Relaxed structures: HgZnS2

A uniaxial stress strained HgZnS2 along [001]. Positive strain is tensile. Indices refer to the conventional cell of the ordered crystal (P2). The atoms and the rest of the lattice relaxed, so that the only stress is the imposed one.

HgZnS2 (P2), relaxed in PBEsol (VASP):
{"group": "P2", "cell": {"a": 6.815, "b": 3.893, "c": 8.955, "beta": 90.09}, "sites": [["Hg", "1b", 0, 0.339, 0.5], ["Hg", "2e", 0.2789, 0.2965, 0.1634], ["S", "1a", 0, 0.5631, 0], ["S", "1c", 0.5, 0.9364, 0], ["S", "2e", 0.2484, 0.7822, 0.352], ["S", "2e", 0.2709, 0.2514, 0.6827], ["Zn", "1d", 0.5, 0.975, 0.5], ["Zn", "2e", 0.2382, 0.7631, 0.8327]]}

HgZnS2 (P2), -2.4% uniaxial strain along [001], relaxed in PBEsol (VASP):
{"group": "P2", "cell": {"a": 6.878, "b": 3.932, "c": 8.74, "beta": 90.03}, "sites": [["Hg", "1b", 0, 0.334, 0.5], ["Hg", "2e", 0.2791, 0.2963, 0.1638], ["S", "1a", 0, 0.5622, 0], ["S", "1c", 0.5, 0.9373, 0], ["S", "2e", 0.2485, 0.7815, 0.3526], ["S", "2e", 0.2714, 0.2526, 0.6826], ["Zn", "1d", 0.5, 0.9776, 0.5], ["Zn", "2e", 0.2386, 0.764, 0.8328]]}

HgZnS2 (P2), -1.2% uniaxial strain along [001], relaxed in PBEsol (VASP):
{"group": "P2", "cell": {"a": 6.846, "b": 3.912, "c": 8.847, "beta": 90.06}, "sites": [["Hg", "1b", 0, 0.3371, 0.5], ["Hg", "2e", 0.2789, 0.2963, 0.1636], ["S", "1a", 0, 0.5627, 0], ["S", "1c", 0.5, 0.9367, 0], ["S", "2e", 0.2485, 0.7818, 0.3523], ["S", "2e", 0.2711, 0.2519, 0.6826], ["Zn", "1d", 0.5, 0.9765, 0.5], ["Zn", "2e", 0.2385, 0.7634, 0.8327]]}

HgZnS2 (P2), +1.2% uniaxial strain along [001], relaxed in PBEsol (VASP):
{"group": "P2", "cell": {"a": 6.785, "b": 3.874, "c": 9.062, "beta": 90.14}, "sites": [["Hg", "1b", 0, 0.3406, 0.5], ["Hg", "2e", 0.2787, 0.2964, 0.1633], ["S", "1a", 0, 0.5639, 0], ["S", "1c", 0.5, 0.9362, 0], ["S", "2e", 0.2483, 0.7826, 0.3517], ["S", "2e", 0.2706, 0.2511, 0.6828], ["Zn", "1d", 0.5, 0.9738, 0.5], ["Zn", "2e", 0.2381, 0.7627, 0.8326]]}

HgZnS2 (P2), +2.4% uniaxial strain along [001], relaxed in PBEsol (VASP):
{"group": "P2", "cell": {"a": 6.755, "b": 3.856, "c": 9.17, "beta": 90.2}, "sites": [["Hg", "1b", 0, 0.342, 0.5], ["Hg", "2e", 0.2785, 0.2964, 0.1632], ["S", "1a", 0, 0.5646, 0], ["S", "1c", 0.5, 0.9361, 0], ["S", "2e", 0.2482, 0.7831, 0.3515], ["S", "2e", 0.2702, 0.2507, 0.6829], ["Zn", "1d", 0.5, 0.9723, 0.5], ["Zn", "2e", 0.2379, 0.7623, 0.8325]]}

HgZnS2 (P2), +2.4% uniaxial strain along [001], other dimensions held, relaxed in PBEsol (VASP):
{"group": "P2", "cell": {"a": 6.815, "b": 3.893, "c": 9.17, "beta": 90.1}, "sites": [["Hg", "1b", 0, 0.3395, 0.5], ["Hg", "2e", 0.2808, 0.2994, 0.1641], ["S", "1a", 0, 0.561, 0], ["S", "1c", 0.5, 0.9403, 0], ["S", "2e", 0.2496, 0.7831, 0.3513], ["S", "2e", 0.2683, 0.2498, 0.6829], ["Zn", "1d", 0.5, 0.9679, 0.5], ["Zn", "2e", 0.2365, 0.7634, 0.8333]]}
